Crystal record: Hg2Al (P63mc)

This crystal was built from Au2Al (Cmc21) by replacing Au by Ni, then replacing Ni by Hg.

Method
r2SCAN: meta-GGA DFT (our DFT code), gave the structure
PBEsol: plane-wave DFT (our DFT code), relaxed for itself
MACE-MPA-0: machine-learned potential, relaxed for itself
rMS-RPBEl: meta-GGA DFT (VASP), relaxed for itself

Computing times, on virtual CPUs of a shared AMD EPYC server
Method | k-points | One run
r2SCAN (our DFT code) | 13×13×5 | 2.7 min on 1 CPU
PBEsol (our DFT code) | 13×13×5 | 52 s on 1 CPU
rMS-RPBEl (VASP) | 13×13×5 | not given
r2SCAN+rVV10 (our DFT code) | 13×13×5 | 3.6 min on 2 CPUs
MACE-MPA-0 | n/a | under 1 s on 1 CPU
One run is the wall time to compute the 6-atom cell from scratch, at fixed geometry with those k-points, plus any analysis of its bands, orbitals and charges, which differs between methods.

The cell's proportions changed by 81% as it relaxed. rMS-RPBEl is a regularised meta-GGA “made simple”, meant for molecules on metals. The density of states is a broadened average over interpolated bands, and can be 20% or more from the value at the Fermi level itself.

Structure
{"space_group": "P63mc (No. 186)", "abc_angstrom": [4.372, 4.372, 8.264], "angles": [90, 90, 120], "sites": [["Al", "2b", 0.3333, 0.6667, 0.3284], ["Hg", "2a", 0, 0, 0.4754], ["Hg", "2b", 0.6667, 0.3333, 0.1832]]}

Properties
Property | r2SCAN | PBEsol | MACE-MPA-0 | rMS-RPBEl
Formation energy (eV/atom) | 0.159 | 0.072 | 0.141 | 0.071
Volume per atom (Å³) | 22.80 | 22.03 | 23.85 | 22.69
Density of states at E_F (states/eV per atom) | 0.36 | 0.36 | n/a | 0.37
Highest phonon at Γ (cm⁻¹) | 182 | 194 | 166 | n/a

It has no band gap in r2SCAN. The hybrid HSE06 in our DFT code has no result, as it relaxes the crystal to another structure.

Stability
At 0 K, r2SCAN finds no imaginary vibration at the zone centre, though MACE-MPA-0 finds almost no stiffness against one strain. In r2SCAN it is unstable against its elements.